Relaxed structures from a DFT study of Cu on As's site in As2Se3 (P21/c)

They can include metastable forms and reference structures, such as a clean host or a free molecule. Learned potentials proposed many of the starting structures, and made any amorphous part.

A periodic cell (As23CuSe36, charge -2), relaxed in r2SCAN+rVV10:
60
Lattice="0 9.9959 0 0.1042 0 12.0943 12.9675 0 0.0064" pbc="T T T"
As 12.406 6.741 0.148
As 8.131 6.706 0.164
As 3.758 6.753 0.158
Se 0.046 8.832 1.161
Se 4.449 8.823 1.156
Se 8.79 8.787 1.157
Se 2.007 1.98 1.454
Se 6.2 1.971 1.477
Se 10.548 1.964 1.492
Se 6.599 5.917 1.886
Se 10.932 5.899 1.896
Se 2.236 5.966 1.872
As 6.019 8.064 2.84
As 10.335 8.043 2.874
As 1.609 8.121 2.858
As 0.426 2.769 3.229
As 4.794 2.993 3.201
As 9.115 3.013 3.213
Se 4.207 0.889 4.224
Se 8.516 0.856 4.218
Se 0.042 0.69 4.292
Se 0.271 7.018 4.58
Se 4.617 7.065 4.575
Se 8.873 7.094 4.583
Se 2.021 3.779 4.797
Se 6.362 3.781 4.87
Se 10.506 3.861 4.866
Cu 12.081 2.376 5.685
As 7.048 1.728 5.912
As 2.641 1.768 5.902
As 6.029 8.241 6.21
As 10.326 8.227 6.191
As 1.643 8.278 6.179
Se 11.019 6.128 7.18
Se 2.342 6.2 7.194
Se 6.657 6.159 7.226
Se 8.513 2.905 7.493
Se 4.085 3.025 7.487
Se 13 3.151 7.703
Se 8.836 9.027 7.947
Se 0.126 9.072 7.902
Se 4.51 9.088 7.921
As 8.242 6.888 8.904
As 12.545 6.92 8.885
As 3.89 6.957 8.886
As 7.033 1.99 9.214
As 2.631 2.078 9.199
As 11.509 2.053 9.158
Se 6.462 4.085 10.259
Se 10.784 4.076 10.311
Se 2.236 4.155 10.354
Se 6.845 7.91 10.627
Se 11.126 7.946 10.601
Se 2.484 7.968 10.613
Se 4.27 1.193 10.842
Se 8.581 1.183 10.897
Se 12.999 1.238 10.918
As 0.697 3.24 12.029
As 4.9 3.189 11.962
As 9.269 3.198 11.992

A periodic cell (As23CuSe36), relaxed in r2SCAN+rVV10 with forces of up to 0.13 eV/Å left:
60
Lattice="0 9.9959 0 0.1042 0 12.0943 12.9675 0 0.0064" pbc="T T T"
As 3.847 6.77 0.118
As 12.608 6.771 0.051
As 8.288 6.777 0.164
Se 4.564 8.823 1.141
Se 0.074 8.862 1.173
Se 8.962 8.81 1.253
Se 1.804 2.114 1.438
Se 6.06 1.982 1.519
Se 10.477 2.178 1.513
Se 11.13 5.847 1.747
Se 6.711 5.906 1.825
Se 2.299 6.004 1.821
As 6.069 7.998 2.84
As 10.684 7.974 2.756
As 1.721 8.142 2.821
As 8.906 3.078 3.144
As 0.341 2.925 3.253
As 4.704 2.969 3.277
Se 12.763 0.832 4.202
Se 4.098 0.857 4.238
Se 9.239 6.763 4.518
Se 0.386 7.01 4.527
Se 4.66 6.976 4.54
Se 9.255 1.213 4.684
Se 6.364 3.721 4.897
Se 1.942 3.782 4.888
Se 10.108 4.305 4.891
Cu 11.286 2.178 5.666
As 2.564 1.734 5.929
As 7.137 1.736 5.993
As 1.758 8.253 6.141
As 10.604 8.077 6.214
As 6.082 8.153 6.164
Se 11.281 5.972 7.211
Se 6.717 6.105 7.23
Se 2.436 6.195 7.195
Se 4.047 2.925 7.52
Se 12.526 2.998 7.501
Se 8.319 2.941 7.705
Se 8.99 8.924 7.82
Se 0.186 9.024 7.837
Se 4.604 9.079 7.87
As 8.339 6.847 8.872
As 12.763 6.884 8.907
As 3.992 6.971 8.885
As 2.596 2.005 9.239
As 11.195 1.985 9.192
As 6.833 1.927 9.371
Se 2.113 4.135 10.245
Se 10.554 4.089 10.229
Se 6.294 4.075 10.315
Se 11.257 7.91 10.539
Se 6.989 7.924 10.601
Se 2.581 8.017 10.586
Se 4.126 1.176 10.944
Se 12.814 1.25 10.888
Se 8.417 1.158 11.036
As 0.525 3.301 11.913
As 4.757 3.225 12.018
As 9.101 3.263 11.967

A periodic cell (As23CuSe36, net moment 2 μB), relaxed in r2SCAN+rVV10:
60
Lattice="0 9.9959 0 0.1042 0 12.0943 12.9675 0 0.0064" pbc="T T T"
As 3.83 6.747 0.147
As 12.523 6.792 0.131
As 8.215 6.766 0.17
Se 4.522 8.808 1.154
Se 8.86 8.837 1.192
Se 0.17 8.87 1.166
Se 6.128 2.001 1.496
Se 1.83 2.072 1.456
Se 10.535 2.088 1.468
Se 11.022 5.925 1.832
Se 2.306 5.946 1.863
Se 6.682 5.914 1.875
As 6.063 8.034 2.848
As 1.739 8.085 2.84
As 10.465 8.057 2.828
As 0.389 2.996 3.225
As 9.075 3.079 3.176
As 4.779 2.999 3.252
Se 4.162 0.889 4.221
Se 12.744 0.907 4.218
Se 9.091 1.046 4.571
Se 0.354 7.039 4.556
Se 4.672 7 4.564
Se 9.016 7.084 4.565
Se 10.487 4.161 4.75
Se 6.437 3.726 4.885
Se 1.987 3.797 4.876
Cu 11.186 2.051 5.659
As 2.622 1.744 5.915
As 7.123 1.713 5.968
As 1.751 8.246 6.173
As 6.071 8.205 6.184
As 10.476 8.176 6.213
Se 6.733 6.146 7.216
Se 11.126 6.08 7.222
Se 2.423 6.18 7.203
Se 12.53 2.851 7.433
Se 4.076 2.939 7.508
Se 8.391 2.934 7.632
Se 0.227 9.031 7.899
Se 8.932 8.992 7.913
Se 4.574 9.062 7.903
As 3.974 6.943 8.897
As 8.3 6.883 8.906
As 12.663 6.903 8.917
As 11.233 1.889 9.203
As 2.638 1.978 9.227
As 6.9 1.949 9.314
Se 10.642 4.025 10.188
Se 2.092 4.102 10.223
Se 6.343 4.084 10.281
Se 6.909 7.923 10.619
Se 11.212 7.937 10.589
Se 2.561 7.967 10.606
Se 4.18 1.172 10.924
Se 12.872 1.186 10.881
Se 8.462 1.161 10.983
As 0.539 3.255 11.909
As 4.822 3.221 11.991
As 9.181 3.234 11.954

A periodic cell (As23CuSe36, charge +2), relaxed in r2SCAN+rVV10:
60
Lattice="0 9.9959 0 0.1042 0 12.0943 12.9675 0 0.0064" pbc="T T T"
As 3.84 6.711 0.125
As 12.607 6.778 0.115
As 8.252 6.771 0.154
Se 4.511 8.766 1.164
Se 8.893 8.823 1.23
Se 0.218 8.86 1.178
Se 6.243 1.867 1.47
Se 10.444 2.328 1.535
Se 1.589 2.021 1.672
Se 2.304 5.907 1.843
Se 6.674 5.897 1.823
Se 11.107 5.907 1.813
As 1.791 8.041 2.848
As 10.586 8.043 2.757
As 6.038 7.989 2.859
As 8.667 3.36 2.984
As 4.737 2.882 3.141
As 0.427 3.208 3.454
Se 4.224 0.814 4.255
Se 8.891 1.331 4.374
Se 9.139 6.9 4.531
Se 0.372 7.018 4.563
Se 4.638 6.98 4.571
Se 9.95 4.541 4.727
Se 6.274 3.822 4.799
Se 12.684 1.287 4.893
Se 2.288 3.866 4.864
Cu 10.541 2.268 5.794
As 6.974 1.799 5.9
As 2.785 1.8 5.972
As 6.067 8.147 6.19
As 1.769 8.215 6.183
As 10.617 8.142 6.277
Se 12.476 2.695 6.968
Se 11.187 6.031 7.237
Se 6.752 6.096 7.226
Se 2.419 6.165 7.24
Se 8.402 2.885 7.542
Se 4.195 2.971 7.609
Se 0.169 9.006 7.866
Se 8.964 8.961 7.856
Se 4.609 9.051 7.912
As 3.983 6.936 8.91
As 8.337 6.858 8.888
As 12.716 6.88 8.94
As 11.169 1.696 9.266
As 6.994 1.845 9.293
As 2.736 1.938 9.284
Se 10.815 3.975 10.009
Se 6.438 3.981 10.26
Se 2.09 4.007 10.358
Se 6.956 7.921 10.605
Se 11.233 7.878 10.596
Se 2.569 7.967 10.609
Se 8.739 1.144 10.86
Se 12.862 1.101 10.868
Se 4.254 1.097 10.964
As 9.272 3.31 11.806
As 4.944 3.145 11.996
As 0.425 3.197 11.954

A periodic cell (As23CuSe36, charge +2, net moment 2 μB), relaxed in r2SCAN+rVV10 with forces of up to 0.12 eV/Å left:
60
Lattice="0 9.9959 0 0.1042 0 12.0943 12.9675 0 0.0064" pbc="T T T"
As 3.801 6.77 0.134
As 12.577 6.809 0.099
As 8.216 6.783 0.183
Se 4.475 8.809 1.201
Se 8.864 8.799 1.329
Se 0.052 8.882 1.253
Se 1.823 2.095 1.443
Se 6.156 1.982 1.484
Se 10.504 2.212 1.495
Se 11.086 5.839 1.754
Se 6.629 5.878 1.819
Se 2.253 5.964 1.834
As 10.607 7.944 2.774
As 5.991 7.951 2.874
As 1.708 8.074 2.865
As 8.907 3.159 3.093
As 0.4 2.998 3.232
As 4.776 2.958 3.245
Se 4.186 0.846 4.224
Se 12.689 0.928 4.197
Se 9.157 1.212 4.567
Se 9.184 6.683 4.569
Se 4.593 6.932 4.588
Se 0.345 6.976 4.573
Se 10.178 4.426 4.785
Se 2.011 3.745 4.885
Se 6.413 3.736 4.878
Cu 11.146 2.063 5.668
As 2.665 1.683 5.931
As 7.138 1.737 5.982
As 6.014 8.133 6.191
As 1.728 8.213 6.173
As 10.613 8.06 6.287
Se 11.203 5.973 7.319
Se 6.664 6.102 7.28
Se 2.36 6.173 7.263
Se 12.523 2.834 7.378
Se 4.107 2.905 7.499
Se 8.403 2.929 7.655
Se 8.966 8.93 7.836
Se 0.109 9.029 7.831
Se 4.542 9.071 7.892
As 8.282 6.869 8.915
As 3.935 6.977 8.929
As 12.732 6.92 8.97
As 11.243 1.938 9.218
As 6.922 1.911 9.335
As 2.679 1.967 9.252
Se 2.125 4.106 10.221
Se 10.674 4.083 10.167
Se 6.377 4.062 10.276
Se 11.21 7.929 10.604
Se 2.53 8.043 10.625
Se 6.931 7.96 10.636
Se 4.234 1.169 10.935
Se 12.887 1.216 10.86
Se 8.539 1.164 10.995
As 0.548 3.296 11.897
As 9.179 3.288 11.908
As 4.854 3.235 11.992

A periodic cell (As23CuSe36, charge +4), relaxed in r2SCAN+rVV10 with forces of up to 0.18 eV/Å left:
60
Lattice="0 9.9959 0 0.1042 0 12.0943 12.9675 0 0.0064" pbc="T T T"
As 3.8 6.77 0.129
As 8.168 6.783 0.138
As 12.565 6.865 0.109
Se 4.456 8.793 1.225
Se 8.845 8.788 1.292
Se 12.973 8.887 1.363
Se 6.339 1.899 1.454
Se 10.457 2.293 1.538
Se 1.712 2.017 1.669
Se 11.039 5.836 1.72
Se 2.232 5.927 1.807
Se 6.576 5.877 1.767
As 10.52 7.924 2.759
As 8.676 3.287 2.918
As 5.993 7.944 2.88
As 1.724 8.009 2.887
As 4.815 2.933 3.117
As 0.54 3.256 3.36
Se 4.363 0.842 4.222
Se 8.83 1.279 4.348
Se 10.21 4.566 4.494
Se 9.108 6.672 4.625
Se 0.361 6.923 4.589
Se 4.576 6.94 4.589
Se 6.311 3.876 4.812
Se 2.33 3.816 4.879
Se 12.532 1.436 4.957
Cu 10.345 2.336 5.828
As 2.868 1.729 5.937
As 6.936 1.836 5.883
As 1.738 8.147 6.191
As 6.035 8.116 6.168
As 10.663 8.129 6.306
Se 12.393 2.814 6.851
Se 11.118 6.041 7.346
Se 2.341 6.127 7.305
Se 6.692 6.107 7.308
Se 8.476 2.975 7.453
Se 4.228 2.902 7.595
Se 8.959 9.015 7.807
Se 13.021 9.036 7.79
Se 4.567 9.021 7.878
As 3.925 6.945 8.944
As 8.313 6.951 8.906
As 12.675 6.952 8.979
As 7.117 1.828 9.245
As 2.818 1.851 9.304
As 11.157 1.657 9.414
Se 10.895 3.977 10.079
Se 6.577 3.972 10.189
Se 2.183 3.941 10.359
Se 2.541 8.049 10.625
Se 6.9 7.989 10.617
Se 11.169 7.954 10.614
Se 8.875 1.146 10.835
Se 4.436 1.088 10.931
Se 12.883 1.07 10.947
As 9.303 3.344 11.817
As 5.06 3.167 11.933
As 0.524 3.177 11.966

A periodic cell (As23CuSe36, charge -4), relaxed in r2SCAN+rVV10:
60
Lattice="0 9.9959 0 0.1042 0 12.0943 12.9675 0 0.0064" pbc="T T T"
As 7.931 6.73 0.12
As 12.297 6.789 0.137
As 3.618 6.731 0.167
Se 4.279 8.776 1.234
Se 8.605 8.789 1.177
Se 12.903 8.83 1.248
Se 2.112 1.92 1.465
Se 6.356 1.937 1.478
Se 10.649 1.939 1.48
Se 6.418 5.813 1.852
Se 2.062 5.909 1.856
Se 10.805 5.895 1.853
As 5.819 7.921 2.894
As 10.161 8.012 2.854
As 1.52 8.058 2.906
As 9.203 3.009 3.208
As 4.959 3.057 3.157
As 0.617 2.748 3.277
Se 8.581 0.838 4.208
Se 0.128 0.678 4.31
Se 4.559 0.764 4.505
Se 4.417 6.943 4.606
Se 0.173 6.982 4.636
Se 8.74 7.067 4.585
Se 2.284 3.689 4.793
Se 6.516 3.826 4.762
Se 10.613 3.889 4.826
Cu 12.11 2.356 5.68
As 7.123 1.704 5.923
As 2.865 1.652 5.957
As 1.622 8.225 6.197
As 5.817 8.323 6.154
As 10.1 8.348 6.179
Se 10.82 6.263 7.217
Se 2.236 6.145 7.279
Se 6.37 6.083 7.346
Se 8.675 2.967 7.426
Se 4.238 3.017 7.526
Se 0.11 3.179 7.657
Se 8.473 9.09 7.776
Se 4.331 9.082 7.858
Se 13.026 9.089 7.871
As 7.971 6.822 8.89
As 3.826 6.882 8.934
As 12.405 6.977 8.881
As 11.622 2.085 9.132
As 7.224 2.076 9.156
As 2.819 2.086 9.259
Se 6.627 4.152 10.241
Se 10.931 4.095 10.335
Se 2.331 4.159 10.394
Se 6.647 7.935 10.627
Se 2.382 7.968 10.639
Se 11.012 8.015 10.607
Se 8.767 1.181 10.809
Se 0.137 1.179 10.877
Se 4.444 1.183 10.851
As 0.795 3.157 12.038
As 5.117 3.173 12.004
As 9.382 3.171 11.976

A periodic cell (As23CuSe36, charge -1, net moment 1 μB), relaxed in r2SCAN+rVV10 with forces of up to 0.15 eV/Å left:
60
Lattice="0 9.9959 0 0.1042 0 12.0943 12.9675 0 0.0064" pbc="T T T"
As 8.115 6.709 0.141
As 3.765 6.762 0.127
As 12.407 6.75 0.113
Se 0.05 8.827 1.139
Se 4.457 8.812 1.158
Se 8.765 8.772 1.168
Se 1.99 1.994 1.415
Se 6.225 1.959 1.482
Se 10.582 1.967 1.519
Se 10.922 5.896 1.849
Se 2.242 5.971 1.849
Se 6.58 5.904 1.858
As 6.01 8.031 2.849
As 1.615 8.1 2.833
As 10.331 8.012 2.857
As 0.481 2.881 3.137
As 4.825 2.996 3.198
As 9.223 2.97 3.288
Se 12.846 0.81 4.161
Se 4.204 0.892 4.209
Se 8.543 0.842 4.25
Se 0.257 7.036 4.56
Se 4.588 7.032 4.565
Se 8.915 7.002 4.575
Se 2.036 3.79 4.795
Se 6.386 3.76 4.876
Se 10.649 3.752 4.975
As 7.048 1.705 5.932
As 2.697 1.788 5.909
Cu 12.268 2.275 5.852
As 6.011 8.211 6.185
As 10.318 8.219 6.175
As 1.628 8.289 6.165
Se 6.636 6.143 7.222
Se 11.036 6.14 7.18
Se 2.32 6.222 7.184
Se 8.507 2.894 7.512
Se 4.128 3.022 7.487
Se 12.883 3.347 7.777
Se 8.81 9.024 7.913
Se 0.115 9.115 7.881
Se 4.506 9.091 7.893
As 8.221 6.894 8.889
As 3.879 6.974 8.873
As 12.559 6.962 8.875
As 7.071 1.957 9.245
As 2.709 2.057 9.222
As 11.407 2.15 9.212
Se 6.486 4.065 10.261
Se 2.27 4.159 10.316
Se 10.708 4.149 10.376
Se 6.828 7.918 10.612
Se 2.483 7.991 10.601
Se 11.122 7.969 10.586
Se 4.282 1.186 10.866
Se 8.632 1.169 10.925
Se 12.955 1.275 10.887
As 4.946 3.201 11.97
As 0.701 3.276 11.972
As 9.233 3.193 12.056

A periodic cell (As23CuSe36, charge +1, net moment 1 μB), relaxed in r2SCAN+rVV10 with forces of up to 0.12 eV/Å left:
60
Lattice="0 9.9959 0 0.1042 0 12.0943 12.9675 0 0.0064" pbc="T T T"
As 3.852 6.764 0.121
As 12.619 6.783 0.069
As 8.277 6.775 0.162
Se 4.56 8.813 1.151
Se 0.12 8.867 1.187
Se 8.95 8.806 1.26
Se 6.091 1.969 1.513
Se 1.756 2.083 1.486
Se 10.453 2.203 1.508
Se 11.13 5.841 1.745
Se 6.699 5.894 1.819
Se 2.313 5.958 1.824
As 10.677 7.967 2.738
As 6.064 7.985 2.846
As 1.767 8.088 2.819
As 8.85 3.145 3.09
As 0.358 3.024 3.279
As 4.715 2.96 3.255
Se 4.111 0.857 4.237
Se 12.683 0.953 4.275
Se 9.229 6.749 4.525
Se 0.398 7.013 4.533
Se 4.655 6.964 4.546
Se 9.173 1.25 4.616
Se 10.094 4.398 4.806
Se 6.353 3.744 4.893
Se 1.989 3.806 4.901
Cu 11.156 2.155 5.729
As 2.604 1.744 5.94
As 7.104 1.754 5.983
As 1.784 8.244 6.144
As 10.624 8.081 6.239
As 6.072 8.157 6.161
Se 11.273 5.991 7.235
Se 6.717 6.115 7.231
Se 2.433 6.192 7.213
Se 4.066 2.933 7.535
Se 12.52 2.924 7.452
Se 8.331 2.934 7.685
Se 8.997 8.928 7.823
Se 0.186 9.028 7.824
Se 4.599 9.076 7.872
As 8.334 6.851 8.876
As 12.768 6.909 8.927
As 3.995 6.973 8.896
As 11.213 1.904 9.205
As 2.621 1.989 9.257
As 6.849 1.912 9.357
Se 10.606 4.045 10.158
Se 2.084 4.115 10.251
Se 6.306 4.061 10.299
Se 6.986 7.932 10.602
Se 11.258 7.913 10.565
Se 2.586 8.016 10.597
Se 12.828 1.205 10.9
Se 8.444 1.147 11.015
Se 4.145 1.171 10.964
As 0.502 3.275 11.916
As 9.127 3.263 11.909
As 4.792 3.227 12.018

A periodic cell (As23CuSe36, charge +3, net moment 1 μB), relaxed in r2SCAN+rVV10 with forces of up to 0.13 eV/Å left:
60
Lattice="0 9.9959 0 0.1042 0 12.0943 12.9675 0 0.0064" pbc="T T T"
As 3.861 6.738 0.126
As 8.26 6.776 0.148
As 12.629 6.799 0.111
Se 4.528 8.789 1.173
Se 0.203 8.863 1.225
Se 8.902 8.815 1.253
Se 6.271 1.913 1.455
Se 10.425 2.331 1.538
Se 1.591 2.036 1.707
Se 2.325 5.91 1.831
Se 6.675 5.889 1.801
Se 11.116 5.884 1.772
As 10.587 7.996 2.76
As 1.809 8.03 2.856
As 6.053 7.978 2.854
As 8.664 3.338 2.974
As 4.742 2.922 3.114
As 0.438 3.301 3.41
Se 4.277 0.832 4.216
Se 8.802 1.274 4.346
Se 10.076 4.553 4.625
Se 9.144 6.795 4.552
Se 0.396 6.982 4.559
Se 4.648 6.982 4.569
Se 6.261 3.854 4.803
Se 2.252 3.851 4.895
Se 12.489 1.438 4.971
As 2.806 1.758 5.933
As 6.907 1.813 5.881
Cu 10.327 2.257 5.923
As 1.786 8.18 6.177
As 6.069 8.159 6.181
As 10.67 8.138 6.287
Se 12.388 2.718 6.98
Se 6.76 6.123 7.234
Se 11.182 6.034 7.276
Se 2.42 6.148 7.266
Se 8.397 2.954 7.483
Se 4.173 2.92 7.597
Se 0.146 9.003 7.825
Se 8.992 8.983 7.828
Se 4.605 9.05 7.902
As 3.995 6.941 8.922
As 8.353 6.894 8.888
As 12.731 6.894 8.954
As 7.031 1.806 9.263
As 2.748 1.878 9.295
As 11.127 1.633 9.383
Se 10.824 3.953 10.036
Se 6.485 3.962 10.199
Se 2.096 3.957 10.353
Se 6.969 7.945 10.608
Se 11.242 7.89 10.601
Se 2.585 7.992 10.611
Se 4.336 1.086 10.939
Se 8.759 1.131 10.866
Se 12.855 1.069 10.929
As 9.249 3.325 11.81
As 4.977 3.166 11.945
As 0.431 3.191 11.963

A periodic cell (As23CuSe36, charge -2), relaxed in r2SCAN+rVV10:
60
Lattice="0 9.9959 0 0.1042 0 12.0943 12.9675 0 0.0064" pbc="T T T"
As 12.271 6.726 0.114
As 8.075 6.805 0.134
As 3.686 6.693 0.177
Se 8.679 8.9 1.132
Se 0.019 8.835 1.212
Se 4.332 8.77 1.186
Se 6.268 1.953 1.425
Se 2.064 1.928 1.519
Se 10.641 1.98 1.509
Se 6.57 5.92 1.847
Se 2.145 5.866 1.859
Se 10.752 5.975 1.865
As 5.918 8.019 2.845
As 10.255 8.133 2.829
As 1.522 8.007 2.862
As 4.775 2.936 3.147
As 0.625 2.934 3.172
As 9.176 2.998 3.158
Se 4.255 0.844 4.233
Se 8.515 0.894 4.165
Se 12.963 0.861 4.226
Se 8.849 7.062 4.545
Se 0.147 6.959 4.595
Se 4.54 6.981 4.577
Se 2.219 3.806 4.798
Se 6.338 3.81 4.802
Se 10.717 3.765 4.831
As 2.713 1.785 5.95
As 6.991 1.773 5.854
As 11.434 1.76 5.995
As 1.553 8.178 6.193
As 5.927 8.196 6.192
As 10.265 8.226 6.167
Se 6.633 6.16 7.245
Se 2.193 6.123 7.263
Se 10.859 6.169 7.251
Se 8.463 2.978 7.387
Se 4.144 2.945 7.548
Se 12.766 2.948 7.499
Se 4.39 8.992 7.903
Se 8.727 9.09 7.864
Se 13.024 9.074 7.899
As 3.784 6.873 8.915
As 8.18 6.987 8.925
As 12.404 6.972 8.936
As 7.337 1.919 9.236
As 2.665 1.951 9.262
Cu 11.611 2.271 9.437
Se 6.624 3.98 10.262
Se 2.187 4.063 10.279
Se 9.449 1.409 10.426
Se 11.133 4.445 10.62
Se 2.414 7.917 10.644
Se 6.745 7.999 10.624
Se 11.059 8.081 10.637
Se 0.093 1.072 10.892
Se 4.324 1.136 10.856
As 4.995 3.163 11.906
As 9.514 3.322 11.928
As 0.635 3.049 11.971

A periodic cell (As23CuSe36), relaxed in r2SCAN+rVV10:
60
Lattice="0 9.9959 0 0.1042 0 12.0943 12.9675 0 0.0064" pbc="T T T"
As 0.802 3.437 0.043
As 12.43 6.731 0.141
As 3.778 6.783 0.146
As 8.114 6.7 0.171
Se 0.048 8.839 1.11
Se 4.481 8.825 1.176
Se 8.774 8.764 1.181
Se 2.097 1.936 1.422
Se 10.488 1.944 1.548
Se 6.295 2.003 1.509
Se 6.569 5.883 1.883
Se 10.94 5.875 1.877
Se 2.267 5.989 1.876
As 1.631 8.136 2.821
As 6.018 8.022 2.862
As 10.335 7.99 2.867
As 0.607 2.892 3.16
As 4.857 3.01 3.238
As 9.123 3.021 3.259
Se 0.079 0.777 4.098
Se 8.526 0.884 4.237
Se 4.319 0.891 4.263
Se 0.291 7.05 4.555
Se 4.58 7.048 4.578
Se 8.926 6.957 4.581
Se 10.825 3.721 4.797
Se 2.148 3.787 4.806
Se 6.41 3.805 4.917
As 7.06 1.73 5.936
As 11.451 1.663 5.893
As 2.719 1.753 5.92
As 10.349 8.14 6.189
As 6.001 8.246 6.187
As 1.648 8.273 6.204
Se 11.041 6.074 7.224
Se 2.331 6.201 7.207
Se 6.619 6.188 7.231
Se 12.81 2.736 7.452
Se 4.12 2.968 7.541
Se 8.438 3.092 7.586
Se 0.114 9.04 7.947
Se 8.857 9.003 7.912
Se 4.492 9.092 7.91
Cu 10.638 2.89 8.281
As 8.21 6.902 8.906
As 12.568 6.887 8.917
As 3.881 6.976 8.898
As 2.771 1.994 9.314
As 7.012 1.98 9.293
Se 2.313 4.149 10.29
Se 6.508 4.105 10.294
Se 11.117 3.683 10.465
Se 6.827 7.906 10.638
Se 11.119 7.887 10.615
Se 2.482 8 10.625
Se 8.603 1.103 10.882
Se 4.415 1.181 10.91
Se 12.531 1.851 10.944
As 9.233 3.093 12.034
As 4.99 3.231 12.013

A periodic cell (As23CuSe36, charge +2), relaxed in r2SCAN+rVV10:
60
Lattice="0 9.9959 0 0.1042 0 12.0943 12.9675 0 0.0064" pbc="T T T"
As 8.156 6.816 0.133
As 3.928 6.851 0.076
As 12.448 6.887 0.087
As 0.802 4.017 0.235
Se 0.214 8.898 1.116
Se 8.797 8.847 1.206
Se 4.506 8.857 1.223
Se 1.736 2.147 1.377
Se 10.577 1.94 1.625
Se 6.265 2.092 1.577
Se 2.426 5.932 1.819
Se 6.634 5.918 1.823
Se 10.983 5.943 1.786
As 1.724 8.041 2.807
As 10.384 8.03 2.831
As 6.073 8.017 2.87
As 0.345 2.981 3.261
As 9.101 2.987 3.293
As 4.859 3.075 3.314
Se 12.793 0.806 4.144
Se 4.257 0.932 4.248
Se 8.515 0.865 4.287
Se 0.344 6.953 4.501
Se 4.663 6.957 4.562
Se 9.027 6.958 4.553
Se 1.908 3.712 4.975
Se 6.437 3.826 4.993
Se 10.671 3.751 4.981
As 11.348 1.651 5.927
As 2.685 1.647 5.959
As 7.029 1.736 6.005
As 1.782 8.139 6.109
As 10.488 8.11 6.126
As 6.043 8.21 6.147
Se 2.395 6.124 7.229
Se 11.052 6.12 7.307
Se 6.777 6.218 7.274
Se 12.896 2.789 7.466
Se 4.032 2.879 7.626
Se 8.495 2.915 7.666
Se 8.838 9.112 7.717
Se 0.273 9.048 7.82
Se 4.527 9.067 7.852
Cu 9.806 1.037 8.772
As 3.967 6.968 8.881
As 12.641 6.99 8.916
As 8.297 7.062 8.945
Se 12.014 1.636 9.392
As 2.696 1.943 9.446
As 6.96 2.038 9.376
Se 2.16 4.184 10.286
Se 6.498 4.171 10.357
Se 11.527 3.678 10.606
Se 2.584 8.031 10.595
Se 6.877 8.093 10.621
Se 11.21 8.101 10.569
Se 8.662 1.212 10.956
Se 4.334 1.243 11.063
As 9.547 3.2 12
As 4.98 3.323 12.071

A periodic cell (As23CuSe36, charge -1, atomic moments summing to 0.7 μB), relaxed in r2SCAN+rVV10:
60
Lattice="0 9.9959 0 0.1042 0 12.0943 12.9675 0 0.0064" pbc="T T T"
As 3.681 6.713 0.149
As 8.064 6.805 0.129
As 12.274 6.76 0.109
Se 8.658 8.892 1.145
Se 4.336 8.773 1.179
Se 12.956 8.847 1.18
Se 6.301 1.959 1.44
Se 1.985 1.937 1.477
Se 10.668 1.992 1.537
Se 2.13 5.895 1.835
Se 6.552 5.92 1.834
Se 10.764 5.978 1.86
As 1.532 8.027 2.827
As 5.912 8.012 2.844
As 10.23 8.117 2.835
As 0.589 2.942 3.186
As 4.839 2.958 3.154
As 9.232 3.001 3.214
Se 12.965 0.848 4.233
Se 4.288 0.862 4.218
Se 8.55 0.891 4.184
Se 0.164 6.977 4.563
Se 4.526 6.975 4.568
Se 8.849 7.026 4.551
Se 2.194 3.782 4.814
Se 6.38 3.807 4.823
Se 10.765 3.737 4.917
As 2.762 1.756 5.935
As 7.04 1.765 5.879
As 11.437 1.683 5.996
As 1.577 8.179 6.172
As 5.927 8.184 6.177
As 10.259 8.209 6.161
Se 2.207 6.126 7.241
Se 6.62 6.155 7.244
Se 10.868 6.168 7.254
Se 8.5 2.983 7.432
Se 4.191 2.95 7.532
Se 12.771 2.864 7.56
Se 4.402 9.006 7.888
Se 0.077 9.062 7.876
Se 8.719 9.082 7.856
As 3.789 6.897 8.898
As 8.168 6.984 8.92
As 12.418 6.975 8.928
As 2.755 1.941 9.25
As 7.325 1.925 9.255
Cu 11.445 2.307 9.415
Se 2.206 4.048 10.267
Se 6.653 3.997 10.272
Se 9.352 1.34 10.543
Se 10.986 4.432 10.591
Se 2.417 7.946 10.62
Se 6.74 8.003 10.619
Se 11.052 8.083 10.615
Se 12.978 1.141 10.811
Se 4.374 1.144 10.873
As 0.628 3.12 11.933
As 5.033 3.177 11.922
As 9.455 3.302 11.995

A periodic cell (As23CuSe36, charge +1, atomic moments summing to 0.7 μB), relaxed in r2SCAN+rVV10:
60
Lattice="0 9.9959 0 0.1042 0 12.0943 12.9675 0 0.0064" pbc="T T T"
As 0.752 3.433 0.014
As 12.437 6.733 0.137
As 3.793 6.796 0.14
As 8.115 6.707 0.169
Se 0.059 8.821 1.129
Se 4.47 8.829 1.202
Se 8.787 8.753 1.201
Se 2.025 1.946 1.441
Se 6.288 2.015 1.514
Se 10.521 1.959 1.522
Se 6.57 5.878 1.875
Se 10.947 5.854 1.863
Se 2.271 5.966 1.857
As 1.643 8.09 2.83
As 6.017 8.004 2.87
As 10.349 7.956 2.873
As 0.567 2.909 3.192
As 4.869 3.023 3.243
As 9.129 2.997 3.234
Se 12.986 0.768 4.105
Se 8.556 0.869 4.226
Se 4.318 0.901 4.262
Se 8.937 6.915 4.587
Se 0.299 7.009 4.565
Se 4.588 7.022 4.588
Se 10.776 3.717 4.845
Se 2.098 3.762 4.875
Se 6.436 3.803 4.913
As 11.424 1.624 5.841
As 7.06 1.717 5.915
As 2.764 1.718 5.951
As 10.351 8.113 6.188
As 1.671 8.242 6.194
As 6.007 8.229 6.189
Se 2.351 6.195 7.235
Se 6.616 6.178 7.248
Se 11.055 6.071 7.256
Se 12.818 2.801 7.361
Se 4.152 2.966 7.551
Se 8.397 3.069 7.599
Se 8.866 8.995 7.902
Se 0.146 9.051 7.93
Se 4.502 9.099 7.907
Cu 10.648 3.053 8.181
As 8.209 6.906 8.915
As 12.58 6.927 8.939
As 3.901 6.995 8.918
As 7.007 1.946 9.322
As 2.778 2.011 9.32
Se 6.498 4.087 10.299
Se 2.312 4.162 10.31
Se 11.102 3.73 10.426
Se 6.839 7.932 10.643
Se 11.125 7.912 10.624
Se 2.491 8.021 10.632
Se 12.506 1.868 10.822
Se 8.621 1.103 10.899
Se 4.374 1.194 10.953
As 9.24 3.112 12.014
As 4.983 3.254 12.026
